Relaxed structures: CsPbCl3

In CsPbCl3, every Cl atom was replaced by F, Br or I. Each began in the structure of CsPbCl3, and the atoms and the lattice relaxed within its symmetry.

CsPbCl3 (Pm-3m), unstable to distortion according to a learned potential, relaxed in LDA (GPAW):
{"group": "Pm-3m", "cell": {"a": 5.52}, "sites": [["Cl", "3c", 0, 0.5, 0.5], ["Cs", "1a", 0, 0, 0], ["Pb", "1b", 0.5, 0.5, 0.5]]}

CsPbI3 (Pm-3m), unstable to distortion according to a learned potential, relaxed in LDA (GPAW):
{"group": "Pm-3m", "cell": {"a": 6.155}, "sites": [["Cs", "1a", 0, 0, 0], ["I", "3c", 0, 0.5, 0.5], ["Pb", "1b", 0.5, 0.5, 0.5]]}

CsPbBr3 (Pm-3m), held on the lattice of CsPbCl3, relaxed in r2SCAN (VASP):
{"group": "Pm-3m", "cell": {"a": 5.676}, "sites": [["Br", "3c", 0, 0.5, 0.5], ["Cs", "1a", 0, 0, 0], ["Pb", "1b", 0.5, 0.5, 0.5]]}

CsPbBr3 (Pm-3m), held on the lattice of CsPbCl3, relaxed in PBEsol (Quantum ESPRESSO):
{"group": "Pm-3m", "cell": {"a": 5.619}, "sites": [["Br", "3c", 0, 0.5, 0.5], ["Cs", "1a", 0, 0, 0], ["Pb", "1b", 0.5, 0.5, 0.5]]}

CsPbBr3 (Pm-3m), held on the lattice of CsPbCl3, relaxed in LDA (GPAW):
{"group": "Pm-3m", "cell": {"a": 5.52}, "sites": [["Br", "3c", 0, 0.5, 0.5], ["Cs", "1a", 0, 0, 0], ["Pb", "1b", 0.5, 0.5, 0.5]]}
